Relaxed structures: In2Ga2PSb3

In In2Ga2PSb3, every P atom was replaced by N or As. Each began in the structure of In2Ga2PSb3, and the atoms and the lattice relaxed within its symmetry.

In2Ga2AsSb3 (R3m), held on the lattice of In2Ga2PSb3, relaxed in PBEsol (VASP):
{"group": "R3m", "cell": {"a": 4.349, "c": 42.744}, "sites": [["As", "3a", 0, 0, 0.9417], ["Ga", "3a", 0, 0, 0.7467], ["Ga", "3a", 0, 0, 0.9988], ["In", "3a", 0, 0, 0.2557], ["In", "3a", 0, 0, 0.4983], ["Sb", "3a", 0, 0, 0.1904], ["Sb", "3a", 0, 0, 0.4331], ["Sb", "3a", 0, 0, 0.6852]]}
